Relaxed structures: SrIn2Ag

In SrIn2Ag, every In atom was replaced by Al, Zn or Cd. Each began in the structure of SrIn2Ag, and the atoms and the lattice relaxed within its symmetry.

SrCd2Ag (P4/mmm), held on the lattice of SrIn2Ag, relaxed in PBEsol:
{"group": "P4/mmm", "cell": {"a": 3.53, "c": 7.916}, "sites": [["Ag", "1a", 0, 0, 0], ["Cd", "2h", 0.5, 0.5, 0.1946], ["Sr", "1b", 0, 0, 0.5]]}
